Crystal record: NaLiPb2S3 (Cm)

This crystal was modelled from Na2Pb2S3 (C2/m) by replacing 50% of the Na by Li in an ordered pattern.

The geometry is from HSE06 (our DFT code, 420 eV cutoff) under symmetry constraints. Values from r2SCAN (our DFT code) and the machine-learned potential PET-MAD-S 1.6 follow a separate relaxation.

Computing times, on virtual CPUs of a shared AMD EPYC server
Method | k-points | One run
HSE06 (our DFT code) | 4×4×3 | 94 s on 1 CPU
r2SCAN (our DFT code) | 6×6×4 | 78 s on 1 CPU
LAK (VASP) | 6×6×4 | not given
DD-r2SCANH+SOC (our DFT code) | 4×4×2 | 5.2 min on 2 CPUs
PET-MAD-S 1.6 | n/a | under 1 s on 1 CPU
One run is the wall time to compute the 7-atom cell from scratch, at fixed geometry with those k-points, plus any analysis of its bands, orbitals and charges, which differs between methods. One run of DD-r2SCANH+SOC (our DFT code) leaves out the run for its permittivity. Semilocal runs correct the energies, forces and stresses of HSE06 (our DFT code) for a coarse k-mesh, and a single run's time leaves them out.

Spin-orbit coupling is left out of the properties listed below, though the crystal holds Pb. The formation energy's elemental references include the S8 molecule. The HSE06 k-mesh is coarse, which can put its gap about 0.05 eV off.

The crystal is monoclinic (Cm). Its primitive cell in fractional coordinates:
a, b, c = 7.263, 7.263, 6.855 Å; α, β, γ = 112.75°, 112.75°, 33.85°
Li 0.1774 0.1774 0.3221
Na 0.832 0.832 0.668
S 0.0065 0.0065 0.029
S 0.2278 0.2278 0.7429
S 0.7591 0.7591 0.2446
Pb 0.3892 0.3892 0.1332
Pb 0.6079 0.6079 0.8603

Na has 4 S at 2.66 to 2.73 Å; Li has 4 S at 2.41 to 2.68 Å; Pb has 5 S at 2.62 to 3.07 Å.

Property | HSE06 | r2SCAN | PET-MAD-S 1.6
Band gap (eV) | 1.83 | 1.36 | n/a
Formation energy (eV/atom) | −0.856 | −0.955 | −0.977
Volume per atom (Å³) | 26.32 | 26.09 | 26.29
Bulk modulus (GPa) | 23 | 24 | 24
Harmonic-mean electron mass (m_e) | n/a | 0.403 | n/a
Harmonic-mean hole mass (m_e) | n/a | 1.38 | n/a

In HSE06 the gap is indirect. Local-orbital LDA in the program SIESTA disagrees on the band gap, giving 0.62 eV.

At 0 K, PBEsol in our DFT code finds no imaginary vibration at the zone centre.